Relaxed structures: Ti4GaSn

In Ti4GaSn, every Ga atom was replaced by Al, In or Pb. Each began in the structure of Ti4GaSn, and the atoms and the lattice relaxed within its symmetry.

Ti4GaSn (P-6m2), relaxed in vdW-DF3-opt1 (Quantum ESPRESSO):
{"group": "P-6m2", "cell": {"a": 4.604, "c": 5.481}, "sites": [["Ga", "1b", 0, 0, 0.5], ["Sn", "1c", "1/3", "2/3", 0], ["Ti", "1a", 0, 0, 0], ["Ti", "1d", "1/3", "2/3", 0.5], ["Ti", "2i", "2/3", "1/3", 0.254]]}

Ti4GaSn (P-6m2), relaxed in LDA (GPAW):
{"group": "P-6m2", "cell": {"a": 4.55, "c": 5.405}, "sites": [["Ga", "1b", 0, 0, 0.5], ["Sn", "1c", "1/3", "2/3", 0], ["Ti", "1a", 0, 0, 0], ["Ti", "1d", "1/3", "2/3", 0.5], ["Ti", "2i", "2/3", "1/3", 0.2538]]}

Ti4GaSn (P-6m2), relaxed in LAK (VASP):
{"group": "P-6m2", "cell": {"a": 4.68, "c": 5.624}, "sites": [["Ga", "1b", 0, 0, 0.5], ["Sn", "1c", "1/3", "2/3", 0], ["Ti", "1a", 0, 0, 0], ["Ti", "1d", "1/3", "2/3", 0.5], ["Ti", "2i", "2/3", "1/3", 0.2547]]}

Ti4AlSn (P-6m2), relaxed in r2SCAN (VASP):
{"group": "P-6m2", "cell": {"a": 4.642, "c": 5.585}, "sites": [["Al", "1b", 0, 0, 0.5], ["Sn", "1c", "1/3", "2/3", 0], ["Ti", "1a", 0, 0, 0], ["Ti", "1d", "1/3", "2/3", 0.5], ["Ti", "2i", "2/3", "1/3", 0.2556]]}

Ti4AlSn (P-6m2), relaxed in PBEsol (VASP):
{"group": "P-6m2", "cell": {"a": 4.611, "c": 5.515}, "sites": [["Al", "1b", 0, 0, 0.5], ["Sn", "1c", "1/3", "2/3", 0], ["Ti", "1a", 0, 0, 0], ["Ti", "1d", "1/3", "2/3", 0.5], ["Ti", "2i", "2/3", "1/3", 0.2551]]}

Ti4AlSn (P-6m2), relaxed in vdW-DF3-opt1 (Quantum ESPRESSO):
{"group": "P-6m2", "cell": {"a": 4.625, "c": 5.525}, "sites": [["Al", "1b", 0, 0, 0.5], ["Sn", "1c", "1/3", "2/3", 0], ["Ti", "1a", 0, 0, 0], ["Ti", "1d", "1/3", "2/3", 0.5], ["Ti", "2i", "2/3", "1/3", 0.2559]]}

Ti4AlSn (P-6m2), relaxed in LDA (GPAW):
{"group": "P-6m2", "cell": {"a": 4.569, "c": 5.439}, "sites": [["Al", "1b", 0, 0, 0.5], ["Sn", "1c", "1/3", "2/3", 0], ["Ti", "1a", 0, 0, 0], ["Ti", "1d", "1/3", "2/3", 0.5], ["Ti", "2i", "2/3", "1/3", 0.2557]]}

Ti4AlSn (P-6m2), relaxed in LAK (VASP):
{"group": "P-6m2", "cell": {"a": 4.688, "c": 5.65}, "sites": [["Al", "1b", 0, 0, 0.5], ["Sn", "1c", "1/3", "2/3", 0], ["Ti", "1a", 0, 0, 0], ["Ti", "1d", "1/3", "2/3", 0.5], ["Ti", "2i", "2/3", "1/3", 0.2566]]}

Ti4InSn (P-6m2), relaxed in PBEsol (VASP):
{"group": "P-6m2", "cell": {"a": 4.693, "c": 5.588}, "sites": [["In", "1b", 0, 0, 0.5], ["Sn", "1c", "1/3", "2/3", 0], ["Ti", "1a", 0, 0, 0], ["Ti", "1d", "1/3", "2/3", 0.5], ["Ti", "2i", "2/3", "1/3", 0.2463]]}

Ti4InSn (P-6m2), relaxed in vdW-DF3-opt1 (Quantum ESPRESSO):
{"group": "P-6m2", "cell": {"a": 4.706, "c": 5.593}, "sites": [["In", "1b", 0, 0, 0.5], ["Sn", "1c", "1/3", "2/3", 0], ["Ti", "1a", 0, 0, 0], ["Ti", "1d", "1/3", "2/3", 0.5], ["Ti", "2i", "2/3", "1/3", 0.2467]]}

Ti4InSn (P-6m2), relaxed in LDA (GPAW):
{"group": "P-6m2", "cell": {"a": 4.644, "c": 5.513}, "sites": [["In", "1b", 0, 0, 0.5], ["Sn", "1c", "1/3", "2/3", 0], ["Ti", "1a", 0, 0, 0], ["Ti", "1d", "1/3", "2/3", 0.5], ["Ti", "2i", "2/3", "1/3", 0.246]]}

Ti4InSn (P-6m2), relaxed in LAK (VASP):
{"group": "P-6m2", "cell": {"a": 4.785, "c": 5.755}, "sites": [["In", "1b", 0, 0, 0.5], ["Sn", "1c", "1/3", "2/3", 0], ["Ti", "1a", 0, 0, 0], ["Ti", "1d", "1/3", "2/3", 0.5], ["Ti", "2i", "2/3", "1/3", 0.2484]]}

Ti4PbSn (P-6m2), relaxed in PBEsol (VASP):
{"group": "P-6m2", "cell": {"a": 4.728, "c": 5.605}, "sites": [["Pb", "1b", 0, 0, 0.5], ["Sn", "1c", "1/3", "2/3", 0], ["Ti", "1a", 0, 0, 0], ["Ti", "1d", "1/3", "2/3", 0.5], ["Ti", "2i", "2/3", "1/3", 0.2458]]}

Ti4PbSn (P-6m2), relaxed in vdW-DF3-opt1 (Quantum ESPRESSO):
{"group": "P-6m2", "cell": {"a": 4.743, "c": 5.613}, "sites": [["Pb", "1b", 0, 0, 0.5], ["Sn", "1c", "1/3", "2/3", 0], ["Ti", "1a", 0, 0, 0], ["Ti", "1d", "1/3", "2/3", 0.5], ["Ti", "2i", "2/3", "1/3", 0.2458]]}

Ti4PbSn (P-6m2), relaxed in LDA (GPAW):
{"group": "P-6m2", "cell": {"a": 4.678, "c": 5.537}, "sites": [["Pb", "1b", 0, 0, 0.5], ["Sn", "1c", "1/3", "2/3", 0], ["Ti", "1a", 0, 0, 0], ["Ti", "1d", "1/3", "2/3", 0.5], ["Ti", "2i", "2/3", "1/3", 0.2456]]}

Ti4PbSn (P-6m2), relaxed in LAK (VASP):
{"group": "P-6m2", "cell": {"a": 4.823, "c": 5.732}, "sites": [["Pb", "1b", 0, 0, 0.5], ["Sn", "1c", "1/3", "2/3", 0], ["Ti", "1a", 0, 0, 0], ["Ti", "1d", "1/3", "2/3", 0.5], ["Ti", "2i", "2/3", "1/3", 0.2462]]}

Ti4PbSn (P-6m2), held on the lattice of Ti4GaSn, relaxed in r2SCAN (VASP):
{"group": "P-6m2", "cell": {"a": 4.626, "c": 5.554}, "sites": [["Pb", "1b", 0, 0, 0.5], ["Sn", "1c", "1/3", "2/3", 0], ["Ti", "1a", 0, 0, 0], ["Ti", "1d", "1/3", "2/3", 0.5], ["Ti", "2i", "2/3", "1/3", 0.2464]]}

Ti4PbSn (P-6m2), held on the lattice of Ti4GaSn, relaxed in PBEsol (VASP):
{"group": "P-6m2", "cell": {"a": 4.593, "c": 5.477}, "sites": [["Pb", "1b", 0, 0, 0.5], ["Sn", "1c", "1/3", "2/3", 0], ["Ti", "1a", 0, 0, 0], ["Ti", "1d", "1/3", "2/3", 0.5], ["Ti", "2i", "2/3", "1/3", 0.2462]]}

Ti4PbSn (P-6m2), held on the lattice of Ti4GaSn, relaxed in vdW-DF3-opt1 (Quantum ESPRESSO):
{"group": "P-6m2", "cell": {"a": 4.604, "c": 5.48}, "sites": [["Pb", "1b", 0, 0, 0.5], ["Sn", "1c", "1/3", "2/3", 0], ["Ti", "1a", 0, 0, 0], ["Ti", "1d", "1/3", "2/3", 0.5], ["Ti", "2i", "2/3", "1/3", 0.2462]]}

Ti4PbSn (P-6m2), held on the lattice of Ti4GaSn, relaxed in LDA (GPAW):
{"group": "P-6m2", "cell": {"a": 4.55, "c": 5.405}, "sites": [["Pb", "1b", 0, 0, 0.5], ["Sn", "1c", "1/3", "2/3", 0], ["Ti", "1a", 0, 0, 0], ["Ti", "1d", "1/3", "2/3", 0.5], ["Ti", "2i", "2/3", "1/3", 0.2461]]}

Ti4PbSn (P-6m2), held on the lattice of Ti4GaSn, relaxed in LAK (VASP):
{"group": "P-6m2", "cell": {"a": 4.68, "c": 5.624}, "sites": [["Pb", "1b", 0, 0, 0.5], ["Sn", "1c", "1/3", "2/3", 0], ["Ti", "1a", 0, 0, 0], ["Ti", "1d", "1/3", "2/3", 0.5], ["Ti", "2i", "2/3", "1/3", 0.2454]]}
